Relaxed structures: Pt5NiSi3

Biaxial strain was applied to Pt5NiSi3 in the (001) plane. Positive strain is tensile. Indices refer to the conventional cell of the ordered crystal (Amm2). On the hexagonal axes of the simpler crystal in which Ni and Pt aren't told apart, (001) is of the type {11-20}. The atoms and the rest of the lattice relaxed, so that the only stress is the imposed one.

Pt5NiSi3 (Amm2), -1% biaxial strain in the (001) plane, relaxed in PBEsol (VASP):
{"group": "Amm2", "cell": {"a": 3.45, "b": 11.15, "c": 6.496}, "sites": [["Ni", "2b", 0.5, 0, 0.382], ["Pt", "2a", 0, 0, 0.7096], ["Pt", "4d", 0, 0.132, 0.1444], ["Pt", "4e", 0.5, 0.1916, 0.8087], ["Si", "2b", 0.5, 0, 0.0027], ["Si", "4d", 0, 0.1698, 0.4997]]}

Pt5NiSi3 (Amm2), -2% biaxial strain in the (001) plane, relaxed in PBEsol (VASP):
{"group": "Amm2", "cell": {"a": 3.415, "b": 11.038, "c": 6.607}, "sites": [["Ni", "2b", 0.5, 0, 0.3828], ["Pt", "2a", 0, 0, 0.7063], ["Pt", "4d", 0, 0.1326, 0.1444], ["Pt", "4e", 0.5, 0.1925, 0.8143], ["Si", "2b", 0.5, 0, 0.001], ["Si", "4d", 0, 0.1689, 0.4962]]}

Pt5NiSi3 (Amm2), -3% biaxial strain in the (001) plane, relaxed in PBEsol (VASP):
{"group": "Amm2", "cell": {"a": 3.38, "b": 10.925, "c": 6.733}, "sites": [["Ni", "2b", 0.5, 0, 0.384], ["Pt", "2a", 0, 0, 0.7031], ["Pt", "4d", 0, 0.1332, 0.1444], ["Pt", "4e", 0.5, 0.1936, 0.82], ["Si", "2b", 0.5, 0, 0.9991], ["Si", "4d", 0, 0.1679, 0.4925]]}

Pt5NiSi3 (Amm2), -3% biaxial strain in the (001) plane, other dimensions held, relaxed in PBEsol (VASP):
{"group": "Amm2", "cell": {"a": 3.38, "b": 10.925, "c": 6.396}, "sites": [["Ni", "2b", 0.5, 0, 0.3857], ["Pt", "2a", 0, 0, 0.7135], ["Pt", "4d", 0, 0.1313, 0.143], ["Pt", "4e", 0.5, 0.1934, 0.8076], ["Si", "2b", 0.5, 0, 0.0021], ["Si", "4d", 0, 0.1686, 0.4987]]}
